Relaxed structures: Nb2S3Se

One point defect at a time was put into Nb2S3Se: Se-on-S antisite (site 1 of 3); S vacancy (site 3 of 3); Nb vacancy (next to 3 S and 3 Se). The perfect cell has 24 atoms. Its lattice was held, and the atoms relaxed.

A neutral Se-on-S antisite (site 1 of 3) in Nb2S3Se (P3m1), 24-atom cell, relaxed in PBE+D3(BJ) (VASP):
{"group": "P3m1", "cell": {"a": 6.665, "c": 12.066}, "sites": [["Nb", "1a", 0, 0, 0.2582], ["Nb", "1c", "2/3", "1/3", 0.7485], ["Nb", "3d", 0.1724, 0.3448, 0.7488], ["Nb", "3d", 0.5004, 0.0008, 0.2592], ["S", "1a", 0, 0, 0.8713], ["S", "1c", "2/3", "1/3", 0.3853], ["S", "3d", 0.1665, 0.333, 0.3845], ["S", "3d", 0.5007, 0.0013, 0.619], ["S", "3d", 0.5015, 0.003, 0.8784], ["Se", "1a", 0, 0, 0.6093], ["Se", "1c", "2/3", "1/3", 0.1145], ["Se", "3d", 0.1668, 0.3336, 0.1144]]}

A neutral S vacancy (site 3 of 3) in Nb2S3Se (P3m1), 24-atom cell, relaxed in PBE+D3(BJ) (VASP):
{"group": "P3m1", "cell": {"a": 6.665, "c": 12.066}, "sites": [["Nb", "1a", 0, 0, 0.7457], ["Nb", "1b", "1/3", "2/3", 0.2545], ["Nb", "3d", 0.3663, 0.1831, 0.2573], ["Nb", "3d", 0.5036, 0.0071, 0.7464], ["S", "1b", "1/3", "2/3", 0.6206], ["S", "1b", "1/3", "2/3", 0.8729], ["S", "3d", 0.0055, 0.5027, 0.3869], ["S", "3d", 0.3313, 0.1657, 0.8759], ["S", "3d", 0.3315, 0.1658, 0.6172], ["Se", "1a", 0, 0, 0.1423], ["Se", "3d", 0.5008, 0.0016, 0.1089]]}

A neutral Nb vacancy (next to 3 S and 3 Se) in Nb2S3Se (P3m1), 24-atom cell, relaxed in PBE+D3(BJ) (VASP):
23
Lattice="6.665 0 0 -3.3325 5.7721 0 0 0 12.0661" pbc="T T T"
Se 1.719 3.38 1.208
Se 2.926 5.471 1.208
Se -1.565 2.822 1.505
Se 3.023 0.174 1.691
Nb 3.332 3.843 3.188
Nb 4.969 0.862 3.268
Nb 0.067 3.916 3.268
S 0.162 0.019 4.482
S 1.726 2.729 4.482
S -1.631 2.86 4.708
S 0.12 5.697 4.839
S 4.984 0.939 7.439
S 1.669 0.955 7.408
S 3.322 3.849 7.443
S 0.008 3.864 7.439
Nb 0.019 0.03 8.973
Nb 3.305 0.01 8.996
Nb 1.645 2.846 8.973
Nb -1.647 2.87 8.969
S 4.987 0.956 10.534
S 3.343 3.837 10.493
S -0.005 3.854 10.534
S 1.655 0.963 10.573
